Relaxed structures: WIr3

The amount of Sb in WIr3 was varied, by putting it in place of one W atom in cells of 24 and 16 atoms. In each cell the atoms and the lattice relaxed.

WIr3 (P63/mmc), relaxed in MS-B86bl (VASP):
{"group": "P6_3/mmc", "cell": {"a": 5.484, "c": 4.38}, "sites": [["Ir", "6h", 0.1661, 0.3322, 0.75], ["W", "2c", "1/3", "2/3", 0.25]]}

WIr3 (P63/mmc), relaxed in HSE12 (our DFT code):
{"group": "P6_3/mmc", "cell": {"a": 5.477, "c": 4.366}, "sites": [["Ir", "6h", 0.1663, 0.3327, 0.75], ["W", "2c", "1/3", "2/3", 0.25]]}

Sb substituting for W in WIr3 (P63/mmc), 16.7% Sb, relaxed in r2SCAN (our DFT code):
{"group": "R32", "cell": {"a": 9.569, "c": 13.262}, "sites": [["Ir", "9d", 0, 0.5012, 0], ["Ir", "9e", 0, 0.8334, 0.5], ["Ir", "18f", 0.0006, 0.8305, 0.1686], ["Ir", "18f", 0.0064, 0.5024, 0.3331], ["Sb", "3a", 0, 0, 0], ["W", "6c", 0, 0, 0.332], ["W", "9e", 0, 0.3328, 0.5]]}

Sb substituting for W in WIr3 (P63/mmc), 16.7% Sb, relaxed in PBEsol (our DFT code):
{"group": "R32", "cell": {"a": 9.535, "c": 13.222}, "sites": [["Ir", "9d", 0, 0.5012, 0], ["Ir", "9e", 0, 0.8334, 0.5], ["Ir", "18f", 0.0006, 0.8304, 0.1686], ["Ir", "18f", 0.0063, 0.5024, 0.333], ["Sb", "3a", 0, 0, 0], ["W", "6c", 0, 0, 0.3321], ["W", "9e", 0, 0.333, 0.5]]}

Sb substituting for W in WIr3 (P63/mmc), 16.7% Sb, relaxed in r2SCAN+SOC (our DFT code):
{"group": "R32", "cell": {"a": 9.571, "c": 13.259}, "sites": [["Ir", "9d", 0, 0.8336, 0], ["Ir", "9e", 0, 0.5013, 0.5], ["Ir", "18f", 0.0006, 0.8305, 0.6685], ["Ir", "18f", 0.0063, 0.5022, 0.833], ["Sb", "3b", 0, 0, 0.5], ["W", "6c", 0, 0, 0.1679], ["W", "9d", 0, 0.3329, 0]]}

Sb substituting for W in WIr3 (P63/mmc), 16.7% Sb, relaxed in MS-B86bl (VASP):
{"group": "R32", "cell": {"a": 9.523, "c": 13.216}, "sites": [["Ir", "9d", 0, 0.5014, 0], ["Ir", "9e", 0, 0.8331, 0.5], ["Ir", "18f", 0.0005, 0.8301, 0.1687], ["Ir", "18f", 0.006, 0.5025, 0.333], ["Sb", "3a", 0, 0, 0], ["W", "6c", 0, 0, 0.3322], ["W", "9e", 0, 0.333, 0.5]]}

Sb substituting for W in WIr3 (P63/mmc), 16.7% Sb, relaxed in HSE06 (our DFT code):
{"group": "R32", "cell": {"a": 9.527, "c": 13.195}, "sites": [["Ir", "9d", 0, 0.5014, 0], ["Ir", "9e", 0, 0.8332, 0.5], ["Ir", "18f", 0.0005, 0.8304, 0.1686], ["Ir", "18f", 0.0064, 0.5023, 0.3331], ["Sb", "3a", 0, 0, 0], ["W", "6c", 0, 0, 0.332], ["W", "9e", 0, 0.3327, 0.5]]}

Sb substituting for W in WIr3 (P63/mmc), 16.7% Sb, relaxed in HSE12 (our DFT code):
{"group": "R32", "cell": {"a": 9.512, "c": 13.171}, "sites": [["Ir", "9d", 0, 0.8331, 0], ["Ir", "9e", 0, 0.5014, 0.5], ["Ir", "18f", 0.0005, 0.8304, 0.6686], ["Ir", "18f", 0.0064, 0.5022, 0.833], ["Sb", "3b", 0, 0, 0.5], ["W", "6c", 0, 0, 0.168], ["W", "9d", 0, 0.3327, 0]]}

Sb substituting for W in WIr3 (P63/mmc), 25% Sb, relaxed in r2SCAN (our DFT code):
{"group": "P-6m2", "cell": {"a": 5.53, "c": 8.873}, "sites": [["Ir", "3j", 0.0001, 0.5, 0], ["Ir", "3k", 0, 0.5, 0.5], ["Ir", "6n", 0.3386, 0.1693, 0.2555], ["Sb", "1a", 0, 0, 0], ["W", "1b", 0, 0, 0.5], ["W", "2h", "1/3", "2/3", 0.2509]]}

Sb substituting for W in WIr3 (P63/mmc), 25% Sb, relaxed in PBEsol (our DFT code):
{"group": "P-6m2", "cell": {"a": 5.511, "c": 8.847}, "sites": [["Ir", "3j", 0.5001, 0.0002, 0], ["Ir", "3k", 0.5001, 0.0002, 0.5], ["Ir", "6n", 0.3388, 0.1694, 0.2555], ["Sb", "1a", 0, 0, 0], ["W", "1b", 0, 0, 0.5], ["W", "2h", "1/3", "2/3", 0.2507]]}

Sb substituting for W in WIr3 (P63/mmc), 25% Sb, relaxed in r2SCAN+SOC (our DFT code):
{"group": "P-6m2", "cell": {"a": 5.532, "c": 8.873}, "sites": [["Ir", "3j", 0.0002, 0.5001, 0], ["Ir", "3k", 0.0003, 0.5001, 0.5], ["Ir", "6n", 0.3387, 0.1694, 0.2556], ["Sb", "1a", 0, 0, 0], ["W", "1b", 0, 0, 0.5], ["W", "2h", "1/3", "2/3", 0.2507]]}

Sb substituting for W in WIr3 (P63/mmc), 25% Sb, relaxed in MS-B86bl (VASP):
{"group": "P-6m2", "cell": {"a": 5.504, "c": 8.841}, "sites": [["Ir", "3j", 0.5003, 0.0005, 0], ["Ir", "3k", 0.5004, 0.0008, 0.5], ["Ir", "6n", 0.3393, 0.1697, 0.2553], ["Sb", "1a", 0, 0, 0], ["W", "1b", 0, 0, 0.5], ["W", "2h", "1/3", "2/3", 0.2508]]}

Sb substituting for W in WIr3 (P63/mmc), 25% Sb, relaxed in HSE06 (our DFT code):
{"group": "P-6m2", "cell": {"a": 5.506, "c": 8.826}, "sites": [["Ir", "3j", 0.0001, 0.5, 0], ["Ir", "3k", 0.5001, 0.0002, 0.5], ["Ir", "6n", 0.3386, 0.1693, 0.2552], ["Sb", "1a", 0, 0, 0], ["W", "1b", 0, 0, 0.5], ["W", "2h", "1/3", "2/3", 0.251]]}

Sb substituting for W in WIr3 (P63/mmc), 25% Sb, relaxed in HSE12 (our DFT code):
{"group": "P-6m2", "cell": {"a": 5.497, "c": 8.807}, "sites": [["Ir", "3j", 0.0002, 0.5001, 0], ["Ir", "3k", 0.5002, 0.0003, 0.5], ["Ir", "6n", 0.3385, 0.1692, 0.255], ["Sb", "1a", 0, 0, 0], ["W", "1b", 0, 0, 0.5], ["W", "2h", "1/3", "2/3", 0.2511]]}
